Computed properties of In6AlP3Sb4 (R3m)

The starting structure is that of InSb (F-43m), with 1/7 of the In replaced by Al and 3/7 of the Sb replaced by P in one ordered arrangement.

How was it computed?
The geometry is from PBEsol (our DFT code, 420 eV cutoff) under symmetry constraints. Values from the machine-learned potential PET-OMat-S and PBE (VASP) follow a separate relaxation.

Computing times, on virtual CPUs of a shared Intel Xeon (Granite Rapids) server
Method | k-points | One run
PBEsol (our DFT code) | 6×6×1 | 2.5 min on 1 CPU
PBE (VASP) | 6×6×1 | not given
r2SCAN (VASP) | 6×6×1 | not given
HSE03 (our DFT code) | 4×4×1 | 11 min on 2 CPUs
PET-OMat-S | n/a | under 1 s on 1 CPU
One run is the wall time to compute the 14-atom cell from scratch, at fixed geometry with those k-points, plus any analysis of its bands, orbitals and charges, which differs between methods.

The formation energy's elemental references include orthorhombic P.

Where are the atoms?
The crystal is trigonal (R3m). Its primitive cell in POSCAR format:
In6AlP3Sb4
1.0
-2.1888 3.791 0
-4.3775 0 0
2.1888 1.2637 25.0828
Al P In Sb
1 3 6 4
Direct
0.5723 0.8554 0.2831
0.7514 0.4972 0.7458
0.4618 0.0763 0.6145
0.3226 0.3548 0.0323
0.999 0.002 0.003
0.7177 0.5646 0.8469
0.4278 0.1444 0.7166
0.138 0.7239 0.5859
0.8568 0.2865 0.4297
0.2888 0.4223 0.1335
0.0364 0.9271 0.8907
0.1756 0.6488 0.4732
0.8941 0.2117 0.3176
0.6076 0.7849 0.1773

What does the calculation predict?
Formation energy (eV/atom): PBEsol gives −0.088, PET-OMat-S gives −0.121, PBE gives −0.125
Volume per atom (Å³): PBEsol gives 29.73, PET-OMat-S gives 31.17, PBE gives 31.15
Bulk modulus (GPa): PBEsol gives 52, PET-OMat-S gives 44
Highest TO phonon at Γ (cm⁻¹): PBEsol gives 316, PET-OMat-S gives 307

It has no band gap in PBEsol.

What is known of its stability?
At 0 K, PBEsol finds no imaginary vibration at the zone centre.